Relaxed structures: TiTaSi2

Films of TiTaSi2 with (010) faces were cut to different thicknesses. Each has the bulk's composition, and bare surfaces. Indices refer to the conventional cell of the ordered crystal (Immm). The in-plane lattice was held at the bulk's, and all atoms relaxed.

The (010) surface of TiTaSi2 (Immm), 4.5 Å film, relaxed in PBE (GPAW):
8
Lattice="3.5768 0 0 0 7.5256 0 0 0 15.271" pbc="T T F"
Ti 1.788 0 6.553
Si 0 1.868 6.618
Ta 1.788 3.763 6.61
Si 0 5.658 6.618
Ta 0 0 8.661
Si 1.788 1.895 8.653
Ti 0 3.763 8.718
Si 1.788 5.631 8.653

The (010) surface of TiTaSi2 (Immm), 6.8 Å film, relaxed in PBE (GPAW):
12
Lattice="3.5768 0 0 0 7.5256 0 0 0 17.5421" pbc="T T F"
Ti 1.788 0 6.555
Si 0 1.868 6.631
Ta 1.788 3.763 6.581
Si 0 5.658 6.631
Ta 0 0 8.771
Si 1.788 1.939 8.771
Ti 0 3.763 8.771
Si 1.788 5.586 8.771
Si 0 1.868 10.911
Si 0 5.658 10.911
Ti 1.788 0 10.987
Ta 1.788 3.763 10.961

The (010) surface of TiTaSi2 (Immm), 9.1 Å film, relaxed in PBE (GPAW):
16
Lattice="3.5768 0 0 0 7.5256 0 0 0 19.8131" pbc="T T F"
Ti 1.788 0 6.457
Ta 1.788 3.763 6.526
Si 0 1.861 6.588
Si 0 5.665 6.588
Ta 0 0 8.693
Ti 0 3.763 8.666
Si 1.788 1.922 8.85
Si 1.788 5.604 8.85
Si 0 1.841 10.964
Si 0 5.685 10.964
Ti 1.788 0 11.147
Ta 1.788 3.763 11.12
Si 1.788 1.902 13.226
Si 1.788 5.624 13.226
Ta 0 0 13.287
Ti 0 3.763 13.357
